Relaxed structures: MgSeO4

In MgSeO4, every Se atom was replaced by S or Te. Each began in the structure of MgSeO4, and the atoms and the lattice relaxed within its symmetry.

MgSeO4 (I-4), relaxed in HISS (our DFT code):
{"group": "I-4", "cell": {"a": 5.46, "c": 7.865}, "sites": [["Mg", "2a", 0, 0, 0], ["O", "8g", 0.1019, 0.2798, 0.8667], ["Se", "2d", 0, 0.5, 0.75]]}

MgSeO4 (I-4), relaxed in BLYP (SIESTA):
{"group": "I-4", "cell": {"a": 5.483, "c": 7.616}, "sites": [["Mg", "2a", 0, 0, 0], ["O", "8g", 0.1498, 0.284, 0.875], ["Se", "2d", 0, 0.5, 0.75]]}

MgSO4 (I-4), relaxed in HISS (our DFT code):
{"group": "I-4", "cell": {"a": 5.306, "c": 7.662}, "sites": [["Mg", "2a", 0, 0, 0], ["O", "8g", 0.0794, 0.2899, 0.859], ["S", "2d", 0, 0.5, 0.75]]}

MgSO4 (I-4), relaxed in BLYP (SIESTA):
{"group": "I-4", "cell": {"a": 5.252, "c": 7.628}, "sites": [["Mg", "2a", 0, 0, 0], ["O", "8g", 0.1225, 0.295, 0.8631], ["S", "2d", 0, 0.5, 0.75]]}

MgTeO4 (I-4), relaxed in HSE06 (our DFT code):
{"group": "I-4", "cell": {"a": 5.753, "c": 8.261}, "sites": [["Mg", "2a", 0, 0, 0], ["O", "8g", 0.1027, 0.264, 0.8731], ["Te", "2d", 0, 0.5, 0.75]]}

MgTeO4 (I-4), relaxed in PBEsol (our DFT code):
{"group": "I-4", "cell": {"a": 5.714, "c": 8.098}, "sites": [["Mg", "2a", 0, 0, 0], ["O", "8g", 0.1203, 0.2653, 0.8756], ["Te", "2d", 0, 0.5, 0.75]]}

MgTeO4 (I-4), relaxed in r2SCAN (our DFT code):
{"group": "I-4", "cell": {"a": 5.687, "c": 8.129}, "sites": [["Mg", "2a", 0, 0, 0], ["O", "8g", 0.1179, 0.265, 0.8749], ["Te", "2d", 0, 0.5, 0.75]]}

MgTeO4 (I-4), relaxed in HISS (our DFT code):
{"group": "I-4", "cell": {"a": 5.792, "c": 8.311}, "sites": [["Mg", "2a", 0, 0, 0], ["O", "8g", 0.0886, 0.2636, 0.872], ["Te", "2d", 0, 0.5, 0.75]]}

MgTeO4 (I-4), held on the lattice of MgSeO4, relaxed in PBEsol (our DFT code):
{"group": "I-4", "cell": {"a": 5.402, "c": 7.712}, "sites": [["Mg", "2a", 0, 0, 0], ["O", "8g", 0.1618, 0.2689, 0.8789], ["Te", "2d", 0, 0.5, 0.75]]}

MgTeO4 (I-4), held on the lattice of MgSeO4, relaxed in HISS (our DFT code):
{"group": "I-4", "cell": {"a": 5.46, "c": 7.864}, "sites": [["Mg", "2a", 0, 0, 0], ["O", "8g", 0.14, 0.2681, 0.8761], ["Te", "2d", 0, 0.5, 0.75]]}
